Relaxed structures: TaNbO5

One point defect at a time was put into TaNbO5: O vacancy (site 2 of 7); O interstitial. The perfect cell has 28 atoms. Its lattice was held, and the atoms relaxed.

TaNbO5 (Pmm2), relaxed in PBE (VASP):
{"group": "Pmm2", "cell": {"a": 3.849, "b": 7.392, "c": 6.246}, "sites": [["Nb", "2g", 0, 0.2511, 0.9935], ["O", "1a", 0, 0, 0.1164], ["O", "1b", 0, 0.5, 0.8595], ["O", "1c", 0.5, 0, 0.4339], ["O", "1d", 0.5, 0.5, 0.5587], ["O", "2g", 0, 0.1681, 0.7086], ["O", "2g", 0, 0.2944, 0.3352], ["O", "2h", 0.5, 0.2746, 0.0243], ["Ta", "1a", 0, 0, 0.4566], ["Ta", "1b", 0, 0.5, 0.5257]]}

A neutral O vacancy (site 2 of 7) in TaNbO5 (Pmm2), 28-atom cell, spin-polarized, relaxed in PBE (VASP):
{"group": "Amm2", "cell": {"a": 7.392, "b": 7.699, "c": 12.491}, "sites": [["Nb", "8f", 0.2536, 0.2496, 0.7524], ["O", "2a", 0, 0, 0.0288], ["O", "2a", 0, 0, 0.5357], ["O", "2b", 0.5, 0, 0.4693], ["O", "4c", 0.2742, 0, 0.7253], ["O", "4c", 0.2963, 0, 0.2457], ["O", "4d", 0, 0.2398, 0.1916], ["O", "4e", 0.5, 0.2116, 0.8362], ["O", "8f", 0.1686, 0.2484, 0.3957], ["O", "8f", 0.2982, 0.2276, 0.079], ["Ta", "4d", 0, 0.2487, 0.018], ["Ta", "4e", 0.5, 0.2388, 0.4897]]}

A neutral O interstitial in TaNbO5 (Pmm2), 28-atom cell, spin-polarized, relaxed in PBE (VASP):
{"group": "Amm2", "cell": {"a": 7.392, "b": 7.699, "c": 12.491}, "sites": [["Nb", "8f", 0.2482, 0.2468, 0.2567], ["O", "2a", 0, 0, 0.0156], ["O", "2a", 0, 0, 0.5448], ["O", "2a", 0, 0, 0.8048], ["O", "2b", 0.5, 0, 0.4711], ["O", "2b", 0.5, 0, 0.9716], ["O", "4c", 0.2797, 0, 0.7371], ["O", "4c", 0.2862, 0, 0.2388], ["O", "4d", 0, 0.2199, 0.1881], ["O", "4e", 0.5, 0.2459, 0.8201], ["O", "8f", 0.1722, 0.2303, 0.3993], ["O", "8f", 0.295, 0.2491, 0.0848], ["Ta", "4d", 0, 0.2486, 0.5244], ["Ta", "4e", 0.5, 0.2496, 0.4892]]}
